Relaxed structures: CuInTe2

Films of CuInTe2 with (110) faces were cut to different thicknesses. Each has the bulk's composition, and bare surfaces. The in-plane lattice was held at the bulk's, and all atoms relaxed.

CuInTe2 (I-42d), relaxed in PBEsol+D3 (SIESTA):
{"group": "I-42d", "cell": {"a": 6.153, "c": 12.424}, "sites": [["Cu", "4a", 0, 0, 0], ["In", "4b", 0, 0, 0.5], ["Te", "8d", 0.2149, 0.25, 0.125]]}

The (110) surface of CuInTe2 (I-42d), 4.5 Å film, relaxed in PBE (VASP):
8
Lattice="7.7295 0 0 -2.6041 7.2777 0 0 0 15.5371" pbc="T T F"
Te 4.21 2.795 6.38
Te -1.266 6.034 6.532
In 3.573 0.292 7.312
Cu 6.317 3.615 7.528
Cu 2.452 3.615 8.009
In 7.438 0.292 8.225
Te 2.599 6.034 9.005
Te 0.345 2.795 9.157

The (110) surface of CuInTe2 (I-42d), 4.5 Å film, relaxed in PBEsol+D3 (SIESTA):
8
Lattice="7.5845 -0.0199 0 -2.574 7.1344 0 0 0 15.5371" pbc="T T F"
Te 4.148 2.712 6.313
Te -1.263 5.912 6.508
In 3.477 0.303 7.382
Cu 6.198 3.514 7.575
Cu 2.406 3.524 7.963
In 7.27 0.293 8.155
Te 2.53 5.902 9.03
Te 0.355 2.722 9.224

The (110) surface of CuInTe2 (I-42d), 6.7 Å film, relaxed in PBE (VASP):
12
Lattice="7.7295 0 0 -2.6041 7.2777 0 0 0 17.7623" pbc="T T F"
Te 3.987 2.906 6.485
Te -1.316 6.273 6.508
Cu 6.204 3.826 7.29
In 3.638 0.324 7.375
Te 0.355 2.797 8.681
Cu 3.091 3.267 8.881
In -2.568 7.252 8.881
Te 2.612 6.001 9.081
In 6.046 3.744 10.388
Cu 3.613 0.147 10.472
Te 3.733 2.545 11.277
Te -1.224 6.403 11.254

The (110) surface of CuInTe2 (I-42d), 6.7 Å film, relaxed in PBEsol+D3 (SIESTA):
12
Lattice="7.5845 -0.0199 0 -2.574 7.1344 0 0 0 17.7623" pbc="T T F"
Te 3.8 2.658 6.394
Te -1.467 6.064 6.56
In 3.472 0.141 7.422
Cu 5.856 3.643 7.495
Te 0.416 2.789 8.634
In 7.532 0.017 8.881
Cu 3.352 2.961 8.881
Te 2.525 5.783 9.129
Cu 3.554 0.373 10.267
In 6.047 3.798 10.341
Te -1.193 6.453 11.202
Te 3.788 2.642 11.369

The (110) surface of CuInTe2 (I-42d), 8.9 Å film, relaxed in PBE (VASP):
16
Lattice="7.7295 0 0 -2.6041 7.2777 0 0 0 19.9875" pbc="T T F"
Te 3.928 2.911 6.444
Te -1.334 6.232 6.487
In 3.639 0.304 7.25
Cu 6.14 3.801 7.252
Te 0.191 2.778 8.747
Cu 2.755 3.44 8.699
In -2.546 7.2 8.873
Te 2.562 6.083 9.1
Te 3.864 2.444 10.887
In -1.244 3.562 11.114
Te -1.111 6.417 11.241
Cu 1.453 7.079 11.288
Cu 7.442 0.163 12.736
In 2.337 3.943 12.737
Te -0.032 2.593 13.501
Te 2.626 6.55 13.543

The (110) surface of CuInTe2 (I-42d), 8.9 Å film, relaxed in PBEsol+D3 (SIESTA):
16
Lattice="7.5845 -0.0199 0 -2.574 7.1344 0 0 0 19.9875" pbc="T T F"
Te 3.799 2.805 6.386
Te -1.35 6.13 6.542
In 3.569 0.283 7.372
Cu 5.907 3.717 7.382
Te 0.2 2.762 8.749
Cu 2.767 3.329 8.694
In -2.48 7.095 8.914
Te 2.551 5.914 9.146
Te 3.838 2.347 10.842
In -1.193 3.528 11.074
Te -1.087 6.329 11.239
Cu 1.48 6.896 11.294
Cu 7.194 0.149 12.606
In 2.282 3.85 12.615
Te -0.063 2.563 13.446
Te 2.512 6.372 13.601
